Relaxed structures: Al2B2N3Sb

Hydrostatic pressure was applied to Al2B2N3Sb. The atoms and the lattice relaxed at each pressure.

Al2B2N3Sb (P3m1), at 5 GPa, relaxed in PBEsol (VASP):
{"group": "P3m1", "cell": {"a": 3.084, "c": 10.454}, "sites": [["Al", "1b", "1/3", "2/3", 0.2344], ["Al", "1b", "1/3", "2/3", 0.8069], ["B", "1c", "2/3", "1/3", 0.006], ["B", "1c", "2/3", "1/3", 0.436], ["N", "1b", "1/3", "2/3", 0.0543], ["N", "1c", "2/3", "1/3", 0.292], ["N", "1c", "2/3", "1/3", 0.8629], ["Sb", "1b", "1/3", "2/3", 0.5575]]}

Al2B2N3Sb (P3m1), at 10 GPa, relaxed in PBEsol (VASP):
{"group": "P3m1", "cell": {"a": 3.05, "c": 10.409}, "sites": [["Al", "1b", "1/3", "2/3", 0.2339], ["Al", "1b", "1/3", "2/3", 0.8061], ["B", "1c", "2/3", "1/3", 0.0064], ["B", "1c", "2/3", "1/3", 0.4354], ["N", "1b", "1/3", "2/3", 0.0542], ["N", "1c", "2/3", "1/3", 0.2919], ["N", "1c", "2/3", "1/3", 0.8631], ["Sb", "1b", "1/3", "2/3", 0.559]]}

Al2B2N3Sb (P3m1), at 15 GPa, relaxed in PBEsol (VASP):
{"group": "P3m1", "cell": {"a": 3.02, "c": 10.369}, "sites": [["Al", "1b", "1/3", "2/3", 0.2334], ["Al", "1b", "1/3", "2/3", 0.8056], ["B", "1c", "2/3", "1/3", 0.0068], ["B", "1c", "2/3", "1/3", 0.4349], ["N", "1b", "1/3", "2/3", 0.0542], ["N", "1c", "2/3", "1/3", 0.2918], ["N", "1c", "2/3", "1/3", 0.8633], ["Sb", "1b", "1/3", "2/3", 0.5602]]}

Al2B2N3Sb (P3m1), at 20 GPa, relaxed in PBEsol (VASP):
{"group": "P3m1", "cell": {"a": 2.993, "c": 10.329}, "sites": [["Al", "1b", "1/3", "2/3", 0.2329], ["Al", "1b", "1/3", "2/3", 0.8051], ["B", "1c", "2/3", "1/3", 0.0071], ["B", "1c", "2/3", "1/3", 0.4344], ["N", "1b", "1/3", "2/3", 0.0541], ["N", "1c", "2/3", "1/3", 0.2917], ["N", "1c", "2/3", "1/3", 0.8634], ["Sb", "1b", "1/3", "2/3", 0.5613]]}
